Orthorhombic Ca4Ni4AlCd from first principles

Ca4Ni4AlCd was modelled from Ca2Pt2Al (Immm) by making a 1 + 1 superlattice of Al and Cd (010) planes (on the ordered crystal's own axes), then replacing Pt by Ni.

Method
The geometry is from r2SCAN (VASP, 450 eV cutoff) under symmetry constraints. Values from PBEsol (GPAW) and the machine-learned potential PET-OMat-S follow a separate relaxation.

Computing times, on virtual CPUs of a shared Intel Xeon server
Method | k-points | One run
r2SCAN (VASP) | 7×5×4 | not given
r2SCAN (GPAW) | 7×5×4 | 75 min on 8 CPUs
PBEsol (GPAW) | 7×5×4 | 7.7 min on 8 CPUs
PET-OMat-S | n/a | under 1 s on 1 CPU
One run is the wall time to compute the 10-atom cell from scratch, at fixed geometry with those k-points, plus any analysis of its bands, orbitals and charges, which differs between methods.

In a related crystal, the density of states at E_F still moved on a denser k-mesh. The properties listed below are for a state with no moment on Ni. The density of states is a broadened average over interpolated bands, and can be 20% or more from the value at the Fermi level itself.

Properties
Method | Formation energy (eV/atom) | Volume per atom (Å³) | Bulk modulus (GPa) | Density of states at E_F (states/eV per atom)
r2SCAN | −0.223 | 20.22 | n/a | 0.48
PBEsol | −0.237 | 19.58 | n/a | 0.50
PET-OMat-S | −0.261 | 20.40 | 54 | n/a

It has no band gap in r2SCAN.

Stability
At 0 K, PET-OMat-S finds no imaginary vibration in a supercell of 40 atoms.

Structure
The crystal is orthorhombic (Pmmm). Its primitive cell in extended XYZ format, in Å:
10
Lattice="-4.1016 0 0 0 0 -5.5379 0 -8.901 0" pbc="T T T"
Cd -2.051 0 0
Al 0 -4.451 -2.769
Ca 0 -2.711 0
Ca -2.051 -7.122 -2.769
Ca 0 -6.19 0
Ca -2.051 -1.779 -2.769
Ni 0 0 -3.929
Ni -2.051 -4.451 -1.438
Ni -2.051 -4.451 -4.1
Ni 0 0 -1.609